Relaxed structures: MgSiN2

In MgSiN2, one Si atom in 8 was replaced by Ga or Sb. All runs used one cell of 32 atoms, in which the atoms and the lattice relaxed.

Ga substituting for Si in MgSiN2 (Pna21), 1 in 8, spin-polarized, relaxed in PBEsol (VASP):
32
Lattice="-5.3381 -0.003 -5.0165 5.3429 -0.0022 -5.0215 0.0019 -6.4881 -5.0223" pbc="T T T"
N 0.263 -5.846 -13.175
Mg -0.459 -4.027 -12.592
N -3.095 -5.501 -10.53
N 2.089 -5.489 -10.462
N -0.543 -4.235 -10.45
Si 3.016 -4.038 -10.053
Mg 0.44 -2.44 -10.067
Si 0.383 -5.682 -10.03
Si -2.257 -4.066 -10.049
N 0.269 -5.88 -8.288
N -2.407 -3.862 -8.31
N 2.921 -3.853 -8.308
N 0.595 -2.22 -7.959
N -2.064 -1.033 -7.959
Mg -3.114 -5.693 -7.582
Mg 2.237 -5.7 -7.603
Mg -0.455 -4.039 -7.609
Si -3.053 -2.437 -7.54
Si 2.296 -2.43 -7.53
Si -0.367 -0.808 -7.486
N -2.998 -2.62 -5.8
N 2.419 -2.637 -5.797
N 5.007 -0.73 -5.841
N -0.251 -0.639 -5.745
N -0.671 -4.126 -5.529
Mg 0.471 -2.46 -5.102
Mg -2.204 -0.82 -5.098
Mg 3.125 -0.812 -5.068
Ga 0.387 -5.664 -5.039
N 0.597 -2.242 -3.002
N -2.088 -1.023 -2.986
Si -0.382 -0.841 -2.536

Sb substituting for Si in MgSiN2 (Pna21), 1 in 8, spin-polarized, relaxed in PBEsol (VASP):
32
Lattice="-5.3988 0.0564 -5.0478 5.4247 0.0035 -5.0754 0.0452 -6.4457 -5.023" pbc="T T T"
N 0.294 -5.758 -13.135
Mg -0.446 -3.907 -12.565
N -2.879 -5.501 -10.723
N 2.144 -5.447 -10.473
N -0.479 -4.139 -10.431
Si -2.216 -4.002 -10.111
Si 3.023 -3.944 -10.14
Mg 0.49 -2.329 -10.111
Si 0.432 -5.623 -10.046
N -2.476 -3.832 -8.379
N 3.025 -3.787 -8.391
N 0.329 -5.815 -8.294
N 0.658 -2.162 -8.014
N -2.049 -1.028 -8.047
Mg -0.474 -3.946 -7.776
Mg 2.364 -5.677 -7.744
Si -3.098 -2.388 -7.592
Si 2.363 -2.393 -7.586
Mg -3.11 -5.629 -7.505
Si -0.369 -0.811 -7.503
N 5.088 -0.679 -5.868
N 2.488 -2.65 -5.849
N -3.086 -2.552 -5.841
N -0.23 -0.632 -5.763
N -0.806 -3.983 -5.731
Mg 0.51 -2.439 -5.122
Mg -2.16 -0.845 -5.095
Mg 3.175 -0.826 -5.115
Sb 0.508 -5.445 -5.03
N 0.601 -2.215 -3.01
N -2.1 -0.976 -2.963
Si -0.379 -0.812 -2.547
